Relaxed structures: BaSrFe4Se6

In BaSrFe4Se6, the spins of the Fe atoms were started parallel, alternating in sign from one plane of Fe to the next, or absent. Indices refer to the conventional cell of the ordered crystal (Amm2). The atoms, the lattice and the sizes of the moments relaxed in each state.

BaSrFe4Se6 (started in Amm2), spins alternating (001) planes, relaxed in PBE (VASP):
{"group": "Pmm2", "cell": {"a": 5.336, "b": 9.003, "c": 12.271}, "sites": [["Ba", "1a", 0, 0, 0.3114], ["Ba", "1b", 0, 0.5, 0.8115], ["Fe", "4i", 0.2486, 0.3589, 0.5005], ["Fe", "4i", 0.2486, 0.1411, 0.0005], ["Se", "1a", 0, 0, 0.8676], ["Se", "1b", 0, 0.5, 0.3676], ["Se", "1c", 0.5, 0, 0.1322], ["Se", "1d", 0.5, 0.5, 0.6322], ["Se", "2g", 0, 0.2003, 0.6173], ["Se", "2g", 0, 0.2997, 0.1173], ["Se", "2h", 0.5, 0.2184, 0.3727], ["Se", "2h", 0.5, 0.2816, 0.8726], ["Sr", "1c", 0.5, 0, 0.7068], ["Sr", "1d", 0.5, 0.5, 0.2069]]}

BaSrFe4Se6 (Amm2), spins alternating (100) planes, relaxed in PBE (VASP):
{"group": "Amm2", "cell": {"a": 5.365, "b": 9.013, "c": 11.916}, "sites": [["Ba", "2a", 0, 0, 0.6867], ["Fe", "8f", 0.2501, 0.152, 0.9991], ["Se", "2a", 0, 0, 0.1153], ["Se", "2b", 0.5, 0, 0.8822], ["Se", "4d", 0, 0.202, 0.3771], ["Se", "4e", 0.5, 0.22, 0.6329], ["Sr", "2b", 0.5, 0, 0.2995]]}

BaSrFe4Se6 (Amm2), no spin, relaxed in PBE (VASP):
{"group": "Amm2", "cell": {"a": 5.34, "b": 8.989, "c": 11.144}, "sites": [["Ba", "2a", 0, 0, 0.3291], ["Fe", "8f", 0.249, 0.1444, 0.0003], ["Se", "2a", 0, 0, 0.8798], ["Se", "2b", 0.5, 0, 0.1202], ["Se", "4d", 0, 0.1987, 0.6112], ["Se", "4e", 0.5, 0.2159, 0.377], ["Sr", "2b", 0.5, 0, 0.693]]}
